Relaxed structures: Y2InN

In Y2InN, every Y atom was replaced by Sc or La. Each began in the structure of Y2InN, and the atoms and the lattice relaxed within its symmetry.

Y2InN (P63/mmc), relaxed in PBEsol:
{"group": "P6_3/mmc", "cell": {"a": 3.486, "c": 15.666}, "sites": [["In", "2c", "1/3", "2/3", 0.25], ["N", "2a", 0, 0, 0], ["Y", "4f", "1/3", "2/3", 0.5842]]}

La2InN (P63/mmc), unstable to distortion according to a learned potential, relaxed in PBEsol:
{"group": "P6_3/mmc", "cell": {"a": 3.639, "c": 17.109}, "sites": [["In", "2c", "1/3", "2/3", 0.25], ["La", "4f", "1/3", "2/3", 0.583], ["N", "2a", 0, 0, 0]]}

Sc2InN (P63/mmc), held on the lattice of Y2InN, relaxed in r2SCAN:
{"group": "P6_3/mmc", "cell": {"a": 3.534, "c": 15.703}, "sites": [["In", "2c", "1/3", "2/3", 0.25], ["N", "2a", 0, 0, 0], ["Sc", "4f", "1/3", "2/3", 0.5756]]}

Sc2InN (P63/mmc), held on the lattice of Y2InN, relaxed in PBEsol:
{"group": "P6_3/mmc", "cell": {"a": 3.486, "c": 15.667}, "sites": [["In", "2c", "1/3", "2/3", 0.25], ["N", "2a", 0, 0, 0], ["Sc", "4f", "1/3", "2/3", 0.575]]}
